Relaxed structures: YFe2CoC

In YFe2CoC, a fraction x of the Fe atoms was replaced by Cr. Every composition used one cell of 10 atoms with 4 of these sites, and the atoms and the lattice relaxed.

YFe2CoC (P4/mmm), spin-polarized, relaxed in PBEsol:
{"group": "P4/mmm", "cell": {"a": 3.868, "c": 3.88}, "sites": [["C", "1d", 0.5, 0.5, 0.5], ["Co", "1c", 0.5, 0.5, 0], ["Fe", "2e", 0, 0.5, 0.5], ["Y", "1a", 0, 0, 0]]}

YFe2CoC (P4/mmm), spin-polarized, relaxed in r2SCAN (doubtful):
{"group": "P4/mmm", "cell": {"a": 4.013, "c": 3.966}, "sites": [["C", "1d", 0.5, 0.5, 0.5], ["Co", "1c", 0.5, 0.5, 0], ["Fe", "2e", 0, 0.5, 0.5], ["Y", "1a", 0, 0, 0]]}

Y2Cr3FeCo2C2 (Fmmm), spin-polarized, not the ground state, relaxed in r2SCAN (doubtful):
{"group": "Fmmm", "cell": {"a": 7.984, "b": 8.009, "c": 8.252}, "sites": [["C", "8i", 0, 0, 0.2599], ["Co", "8d", 0.25, 0, 0.25], ["Cr", "4a", 0, 0, 0], ["Cr", "8c", 0, 0.25, 0.25], ["Fe", "4b", 0, 0, 0.5], ["Y", "8e", 0.25, 0.25, 0]]}

YCr2CoC (P4/mmm), spin-polarized, relaxed in PBEsol:
{"group": "P4/mmm", "cell": {"a": 4.013, "c": 3.888}, "sites": [["C", "1d", 0.5, 0.5, 0.5], ["Co", "1c", 0.5, 0.5, 0], ["Cr", "2e", 0, 0.5, 0.5], ["Y", "1a", 0, 0, 0]]}

YCr2CoC (P4/mmm), spin-polarized, relaxed in HSE06 (doubtful):
{"group": "P4/mmm", "cell": {"a": 4.09, "c": 4.452}, "sites": [["C", "1d", 0.5, 0.5, 0.5], ["Co", "1c", 0.5, 0.5, 0], ["Cr", "2e", 0, 0.5, 0.5], ["Y", "1a", 0, 0, 0]]}
